Tetragonal VCo5Cu2 from first principles

VCo5Cu2 was built from VNi5Cu2 (I4/mmm) by replacing Ni by Co.

The geometry is from PBEsol (VASP, 500 eV cutoff) under symmetry constraints. Values from the machine-learned potential SevenNet-0 follow a separate relaxation.

Computing times, on virtual CPUs of a shared AMD EPYC server
Method | k-points | One run
PBEsol (VASP) | 10×10×10 | not given
r2SCAN (GPAW) | 10×10×10 | 61 min on 8 CPUs
rMS-RPBEl (VASP) | 10×10×10 | not given
SevenNet-0 | n/a | under 1 s on 1 CPU
PBEsol+DMFT (w2dynamics) | 12×12×12 | not given
One run is the wall time to compute the 8-atom cell from scratch, at fixed geometry with those k-points, plus any analysis of its bands, orbitals and charges, which differs between methods. DMFT's k-points and times are for primitive cells, which can have fewer atoms, and one run covers its bands and all the iterations of its loop.

The spins were started parallel, and another order may lie lower.

The crystal is tetragonal (I4/mmm). Its primitive cell in extended XYZ format, in Å:
8
Lattice="0 -3.4909 0 -3.4909 0 0 1.7455 1.7455 -7.0393" pbc="T T T"
V 0 0 0
Co -1.745 -1.745 0
Co 0 -1.745 -5.317
Co -1.745 0 -1.722
Co -1.745 0 -5.317
Co 0 -1.745 -1.722
Cu -1.745 -1.745 -3.509
Cu 0 0 -3.53

Property | Method and value
Formation energy (eV/atom) | SevenNet-0 gives 0.012
Volume per atom (Å³) | SevenNet-0 gives 11.33
Bulk modulus (GPa) | SevenNet-0 gives 168

Dynamical mean-field theory (PBEsol+DMFT in w2dynamics; U = 7.3 eV and J = 0.88 eV on Co d; U = 4.9 eV and J = 0.64 eV on V d) describes the paramagnet at 600 K. Such results depend on U and J. The paramagnet is a Fermi liquid. It has a mass enhancement of 1.7 and no large unscreened d moment.

At 0 K, SevenNet-0 finds it unstable, with imaginary vibration at the zone centre (down to 28i cm⁻¹). In PBEsol it is unstable against its elements.